Relaxed structures: La3PtCu

Films of La3PtCu were cut with (010) or (110) faces. Each has the bulk's composition, and bare surfaces. Indices refer to the conventional cell of the ordered crystal (C2/m). The in-plane lattice was held at the bulk's, and all atoms relaxed.

La3PtCu (C2/m), relaxed in r2SCAN+D3(BJ)-ATM:
{"group": "C2/m", "cell": {"a": 20.311, "b": 4.063, "c": 6.811, "beta": 99.72}, "sites": [["Cu", "4i", 0.2367, 0, 0.5954], ["La", "4i", 0.0064, 0, 0.2562], ["La", "4i", 0.1322, 0.5, 0.5943], ["La", "4i", 0.1807, 0, 0.114], ["Pt", "4i", 0.0785, 0.5, 0.0273]]}

The (010) surface of La3PtCu (C2/m), 8.1 Å film, relaxed in r2SCAN+D3(BJ)-ATM:
40
Lattice="20.3022 -0.0952 0 -1.1044 6.7215 0 0 0 19.0498" pbc="T T F"
La 9.954 1.609 6.363
La 5.604 2.707 6.379
La 13.594 3.919 6.379
La 9.244 5.017 6.363
Cu 15.166 0.98 6.486
Cu 4.032 5.646 6.486
La 17.377 3.235 6.633
La 1.821 3.391 6.633
Pt 1.284 0.56 6.897
Pt 17.913 6.066 6.897
Pt 7.86 2.95 7.963
Pt 11.338 3.676 7.963
La 13.008 0.312 8.182
La 6.19 6.315 8.182
Cu 15.259 2.449 8.48
Cu 3.939 4.177 8.48
La 3.503 0.413 8.66
La 15.694 6.213 8.66
La 19.897 1.529 8.981
La -0.699 5.097 8.981
La 10.005 1.689 10.069
La 9.193 4.937 10.069
La 6.096 2.9 10.389
La 13.102 3.726 10.389
Cu 14.642 0.769 10.57
Cu 4.555 5.857 10.57
La 16.893 2.906 10.868
La 2.305 3.72 10.868
Pt 1.739 0.363 11.087
Pt 17.459 6.263 11.087
Pt 8.314 2.753 12.153
Pt 10.883 3.873 12.153
La 12.524 -0.017 12.417
La 6.674 6.643 12.417
Cu 14.735 2.238 12.564
Cu 4.463 4.389 12.564
La 3.995 0.606 12.671
La 19.947 1.609 12.687
La -0.75 5.017 12.687
La 15.203 6.02 12.671
